Trigonal Pb3Hg3S3TeSe2 from first principles

This crystal was built from CdHgSTe (P3m1; itself made from CdTe by substitution) by replacing 66.7% of the Te by Se in an ordered pattern, then replacing Cd by Pb.

The geometry is from PBEsol (VASP, 450 eV cutoff) under symmetry constraints. Single-point runs followed with the hybrid HSE06 (VASP). Values from the machine-learned potential PET-OMAD-S follow a separate relaxation.

Computing times, on virtual CPUs of a shared server
Method | k-points | One run
PBEsol (VASP) | 4×4×4 | 5.2 min on 1 CPU
MS2 (VASP) | 4×4×4 | 4.9 min on 2 CPUs
HSE06 (VASP) | 2×2×2 | 4.5 min on 4 CPUs
PET-OMAD-S | n/a | under 1 s on 1 CPU
One run is the wall time to compute the 12-atom cell from scratch, at fixed geometry with those k-points, plus any analysis of its bands, orbitals and charges, which differs between methods.

A machine-learned potential finds that this structure, once disturbed, distorts and gains at least 39 meV per atom. The HSE06 k-mesh misses a band edge, which was reached by a step of 0.23 eV along the PBEsol bands. Spin-orbit coupling is left out of the properties listed below, though the crystal holds Hg, Pb and Te. The formation energy's elemental references include the S8 molecule.

data_Pb3Hg3S3TeSe2
_symmetry_space_group_name_H-M 'P31m'
_symmetry_Int_Tables_number 157
_cell_length_a 7.288
_cell_length_b 7.288
_cell_length_c 8.226
_cell_angle_alpha 90
_cell_angle_beta 90
_cell_angle_gamma 120
loop_
_atom_site_label
_atom_site_fract_x
_atom_site_fract_y
_atom_site_fract_z
S1 0 0.6719 0.594
Pb1 0 0.6284 0.9777
Se1 0.3333 0.6667 0.1804
Te1 0 0 0.1395
Hg1 0.3333 0.6667 0.5202
Hg2 0 0 0.4945

At 0 K, PET-OMAD-S finds it unstable against strain.

Method | Band gap (eV) | Formation energy (eV/atom) | Volume per atom (Å³) | Harmonic-mean electron mass (m_e)
PBEsol | 0.34 | −0.179 | 31.53 | 0.187
HSE06 | 0.95 | n/a | n/a | n/a
PET-OMAD-S | n/a | −0.194 | 31.47 | n/a

In PBEsol the gap is indirect; the valence edge is mainly Se p and S p.